Relaxed structures: Sc4SbTe3

One point defect at a time was put into Sc4SbTe3: Sc vacancy (next to 1 Sb and 5 Te); Sb vacancy; Sc interstitial. The perfect cell has 32 atoms. Its lattice was held, and the atoms relaxed.

A neutral Sc vacancy (next to 1 Sb and 5 Te) in Sc4SbTe3 (Cmmm), 32-atom cell, relaxed in r2SCAN:
{"group": "Imm2", "cell": {"a": 8.338, "b": 16.647, "c": 11.781}, "sites": [["Sb", "2a", 0, 0, 0.5046], ["Sb", "2b", 0, 0.5, 0.5003], ["Sb", "4d", 0, 0.251, 0.5003], ["Sc", "2a", 0, 0, 0.2546], ["Sc", "2b", 0, 0.5, 0.2558], ["Sc", "2b", 0, 0.5, 0.7442], ["Sc", "4d", 0, 0.2473, 0.7446], ["Sc", "4d", 0, 0.2519, 0.2563], ["Sc", "8e", 0.2371, 0.1243, 0.5006], ["Sc", "8e", 0.2423, 0.3756, 0.4979], ["Te", "2a", 0, 0, 0.002], ["Te", "2b", 0, 0.5, 0.9991], ["Te", "4d", 0, 0.2509, 0.0002], ["Te", "8e", 0.2482, 0.1232, 0.7496], ["Te", "8e", 0.2494, 0.3743, 0.7498]]}

A neutral Sc vacancy (next to 1 Sb and 5 Te) in Sc4SbTe3 (Cmmm), 32-atom cell, relaxed in PBEsol:
{"group": "Imm2", "cell": {"a": 8.216, "b": 16.422, "c": 11.613}, "sites": [["Sb", "2a", 0, 0, 0.5086], ["Sb", "2b", 0, 0.5, 0.5009], ["Sb", "4d", 0, 0.2509, 0.5004], ["Sc", "2a", 0, 0, 0.2556], ["Sc", "2b", 0, 0.5, 0.2553], ["Sc", "2b", 0, 0.5, 0.7461], ["Sc", "4d", 0, 0.2481, 0.7466], ["Sc", "4d", 0, 0.2539, 0.2552], ["Sc", "8e", 0.2396, 0.1244, 0.4996], ["Sc", "8e", 0.2439, 0.3754, 0.4978], ["Te", "2a", 0, 0, 0.0003], ["Te", "2b", 0, 0.5, 0.9996], ["Te", "4d", 0, 0.2511, 0.0008], ["Te", "8e", 0.244, 0.1212, 0.7492], ["Te", "8e", 0.2494, 0.126, 0.2492]]}

A neutral Sb vacancy in Sc4SbTe3 (Cmmm), 32-atom cell, relaxed in r2SCAN:
{"group": "C2/m", "cell": {"a": 18.618, "b": 11.781, "c": 8.338, "beta": 116.6}, "sites": [["Sb", "2b", 0, 0.5, 0], ["Sb", "4i", 0.2442, 0, 0.7296], ["Sc", "4g", 0, 0.2546, 0], ["Sc", "4h", 0, 0.2427, 0.5], ["Sc", "4i", 0.0687, 0, 0.4329], ["Sc", "4i", 0.1238, 0.5, 0.3692], ["Sc", "4i", 0.1247, 0, 0.8641], ["Sc", "4i", 0.1296, 0.5, 0.895], ["Sc", "8j", 0.2495, 0.2444, 0.7513], ["Te", "2a", 0, 0, 0], ["Te", "2d", 0, 0.5, 0.5], ["Te", "4i", 0.2488, 0.5, 0.7525], ["Te", "8j", 0.1244, 0.2424, 0.3747], ["Te", "8j", 0.1255, 0.2518, 0.8773]]}

A neutral Sb vacancy in Sc4SbTe3 (Cmmm), 32-atom cell, relaxed in PBEsol:
{"group": "C2/m", "cell": {"a": 18.363, "b": 11.613, "c": 8.216, "beta": 116.58}, "sites": [["Sb", "2c", 0, 0, 0.5], ["Sb", "4i", 0.2442, 0.5, 0.2614], ["Sc", "4g", 0, 0.2555, 0], ["Sc", "4h", 0, 0.2464, 0.5], ["Sc", "4i", 0.0701, 0.5, 0.2111], ["Sc", "4i", 0.1231, 0, 0.3755], ["Sc", "4i", 0.1257, 0.5, 0.8862], ["Sc", "4i", 0.1303, 0, 0.8677], ["Sc", "8j", 0.2494, 0.2545, 0.2445], ["Te", "2a", 0, 0, 0], ["Te", "2d", 0, 0.5, 0.5], ["Te", "4i", 0.2485, 0.5, 0.7477], ["Te", "8j", 0.1246, 0.2484, 0.8733], ["Te", "8j", 0.1253, 0.2586, 0.3756]]}

A neutral Sc interstitial in Sc4SbTe3 (Cmmm), 32-atom cell, relaxed in r2SCAN:
33
Lattice="8.3375 0 0 -4.1688 -5.8903 -8.3234 -4.1688 5.8903 -8.3234" pbc="T T T"
Te -0.025 -0.099 -14.629
Sb -4.165 0.065 -14.629
Sc -6.19 0.027 -12.598
Sc -2.177 0.04 -12.542
Te 2.045 2.917 -12.159
Te -2.061 2.968 -12.214
Sc 0.039 -3.18 -10.705
Sc -4.213 -2.983 -10.738
Sb -4.231 -0.108 -10.524
Te 0.015 -0.086 -10.472
Sc -4.13 2.711 -10.23
Sc -0.044 2.907 -10.196
Te -2.124 -2.973 -8.776
Te 2.108 -2.922 -8.721
Sc -2.206 0.162 -8.551
Sc 2.189 0.04 -8.361
Sc -2.022 -5.864 -8.337
Te 2.089 2.971 -8.306
Te -2.111 3.014 -8.233
Sc 3.637 -3.127 -6.306
Sc 0.719 -3.039 -6.306
Sc -2.001 -1.984 -6.306
Sb 4.222 -0.19 -6.306
Te 0.001 -0.054 -6.306
Sc 4.105 2.691 -6.306
Sc 0.037 3.008 -6.306
Te -2.111 3.014 -4.378
Te 2.089 2.971 -4.305
Sc 2.189 0.04 -4.25
Sc 6.131 0.162 -4.06
Te 0.014 -0.086 -2.139
Sb 4.106 -0.108 -2.088
Sc 6.161 0.04 -0.069

A neutral Sc interstitial in Sc4SbTe3 (Cmmm), 32-atom cell, relaxed in PBEsol:
33
Lattice="8.2159 0 0 -4.1079 -5.8065 -8.2112 -4.1079 5.8065 -8.2112" pbc="T T T"
Te -0.019 -0.193 -14.432
Sb -4.083 -0.146 -14.432
Te -6.183 -2.651 -12.574
Te -2.045 -2.777 -12.49
Sc -6.105 0.344 -12.465
Sc -2.114 0.181 -12.343
Te -2.057 3.03 -12.038
Te 2.078 3.094 -11.831
Sc 0.082 -3.231 -10.639
Sc -4.189 -3.109 -10.639
Sb -4.166 -0.19 -10.363
Te 0.043 -0.149 -10.348
Sc -4.026 2.575 -10.014
Sc -0.081 2.698 -10.013
Te -2.03 -2.712 -8.822
Te 2.051 -2.776 -8.615
Sc 1.994 -5.626 -8.309
Sc -2.114 0.277 -8.345
Sc -1.997 -5.463 -8.188
Sc 2.108 0.139 -8.219
Te 2.063 3.03 -8.162
Te -2.075 3.155 -8.079
Sc 0.631 -3.188 -6.221
Sc 3.509 -3.218 -6.221
Sc -2.043 -2.233 -6.221
Te -0.049 -0.253 -6.221
Sb 4.151 -0.329 -6.221
Sc 4.068 2.497 -6.221
Sc 0.026 2.63 -6.221
Sc 2.108 0.139 -4.223
Sc 6.102 0.277 -4.097
Sb 4.05 -0.19 -2.079
Te 0.043 -0.149 -2.093
